Computed properties of Sc2MoAl2Ga (C2/m)

Sc2MoAl2Ga was derived from Sc2MoAl3 (R-3m) by replacing 33.3% of the Al by Ga in an ordered pattern.

How was it computed?
Our DFT code relaxed the cell in r2SCAN, with our DFT code's soft PAW datasets, plane waves to 500 eV, Gaussian smearing of 0.1 eV. A copy was also relaxed with the hybrid HSE06 (our DFT code), PBEsol (our DFT code) and the machine-learned potential PET-OMAD-S.

Computing times, on virtual CPUs of a shared AMD EPYC server
Method | k-points | One run
r2SCAN (our DFT code) | 9×9×9 | 69 s on 1 CPU
r2SCAN (VASP) | 9×9×9 | not given
PBEsol (our DFT code) | 9×9×9 | 54 s on 1 CPU
SCAN (VASP) | 9×9×9 | not given
r2SCAN-L (VASP) | 9×9×9 | not given
HSE06 (our DFT code) | 7×7×7 | 43 s on 4 CPUs
PET-OMAD-S | n/a | under 1 s on 1 CPU
PBEsol+DMFT (w2dynamics) | 8×8×8 | not given
One run is the wall time to compute the 6-atom cell from scratch, at fixed geometry with those k-points, plus any analysis of its bands, orbitals and charges, which differs between methods. DMFT's k-points and times are for primitive cells, which can have fewer atoms, and one run covers its bands and all the iterations of its loop.

HSE06 tends to make a metal's bands too wide and its moments too large, so a GGA is often nearer to measurement. The density of states is a broadened average over interpolated bands, and can be 20% or more from the value at the Fermi level itself.

Where are the atoms?
The crystal is monoclinic, C2/m (No. 12), with a = 9.205 Å, b = 5.336 Å, c = 5.333 Å, β = 125.3°. Its sites are Ga 2c (0, 0, 1/2); Al 4f (1/4, 1/4, 1/2); Sc 4i (0.370, 0, 0.110); Mo 2a (0, 0, 0).

What does the calculation predict?
Property | r2SCAN | HSE06 | PBEsol | PET-OMAD-S
Formation energy (eV/atom) | −0.493 | −0.500 | −0.450 | −0.439
Volume per atom (Å³) | 17.81 | 17.81 | 17.49 | 17.45
Bulk modulus (GPa) | n/a | 116 | 113 | 99
Density of states within 0.4 eV of E_F (states/eV per atom) | 0.65 | 0.50 | 0.72 | n/a
Shear modulus (GPa) | n/a | 75 | 69 | 53
Debye temperature from elasticity (K) | n/a | 499 | 477 | 420

It has no band gap in r2SCAN, and the states at the Fermi level are mainly Sc d and Mo d. It has none in HSE06 either. Dynamical mean-field theory (PBEsol+DMFT in w2dynamics; U = 3.2 eV and J = 0.53 eV on Mo d) describes the paramagnet at 600 K. Such results depend on U and J. The paramagnet is a Fermi liquid. It has a mass enhancement of 1.1 and no large unscreened d moment.

What is known of its stability?
At 0 K, r2SCAN finds no imaginary vibration at the zone centre. Its r2SCAN energy of mixing from Sc2MoAl3 and Sc2MoGa3 in the R-3m structure is −8 meV/atom.